Relaxed structures: Ga2Al2As3Sb

In Ga2Al2As3Sb, every Sb atom was replaced by P or Bi. Each began in the structure of Ga2Al2As3Sb, and the atoms and the lattice relaxed within its symmetry.

Ga2Al2As3Sb (Cmm2), relaxed in LDA (GPAW):
{"group": "Cmm2", "cell": {"a": 8.125, "b": 8.134, "c": 5.741}, "sites": [["Al", "4e", 0, 0.2606, 0.0088], ["As", "2b", 0, 0.5, 0.7476], ["As", "4c", 0.25, 0.25, 0.249], ["Ga", "4d", 0.2439, 0.5, 0.492], ["Sb", "2a", 0, 0, 0.7527]]}

Ga2Al2As3P (Cmm2), relaxed in r2SCAN (VASP):
{"group": "Cmm2", "cell": {"a": 7.948, "b": 7.948, "c": 5.616}, "sites": [["Al", "4e", 0, 0.2451, 0.9956], ["As", "2b", 0, 0.5, 0.752], ["As", "4c", 0.25, 0.25, 0.2492], ["Ga", "4d", 0.2463, 0, 0.5042], ["P", "2a", 0, 0, 0.7498]]}

Ga2Al2As3P (Cmm2), relaxed in PBEsol (VASP):
{"group": "Cmm2", "cell": {"a": 7.944, "b": 7.947, "c": 5.614}, "sites": [["Al", "4e", 0, 0.2447, 0.9953], ["As", "2b", 0, 0.5, 0.7515], ["As", "4c", 0.25, 0.25, 0.2501], ["Ga", "4d", 0.2461, 0, 0.5045], ["P", "2a", 0, 0, 0.7487]]}

Ga2Al2As3P (Cmm2), relaxed in LDA (GPAW):
{"group": "Cmm2", "cell": {"a": 7.899, "b": 7.901, "c": 5.579}, "sites": [["Al", "4d", 0.2448, 0, 0.0044], ["As", "2b", 0, 0.5, 0.2473], ["As", "4c", 0.25, 0.25, 0.751], ["Ga", "4e", 0, 0.2468, 0.496], ["P", "2a", 0, 0, 0.25]]}

Ga2Al2As3Bi (Cmm2), relaxed in PBEsol (VASP):
{"group": "Cmm2", "cell": {"a": 8.25, "b": 8.264, "c": 5.832}, "sites": [["Al", "4e", 0, 0.2649, 0.0119], ["As", "2b", 0, 0.5, 0.7455], ["As", "4c", 0.25, 0.25, 0.2492], ["Bi", "2a", 0, 0, 0.7555], ["Ga", "4d", 0.2413, 0.5, 0.4884]]}

Ga2Al2As3Bi (Cmm2), relaxed in LDA (GPAW):
{"group": "Cmm2", "cell": {"a": 8.184, "b": 8.203, "c": 5.784}, "sites": [["Al", "4e", 0, 0.2647, 0.0117], ["As", "2b", 0, 0.5, 0.7463], ["As", "4c", 0.25, 0.25, 0.2486], ["Bi", "2a", 0, 0, 0.7552], ["Ga", "4d", 0.2419, 0.5, 0.4889]]}
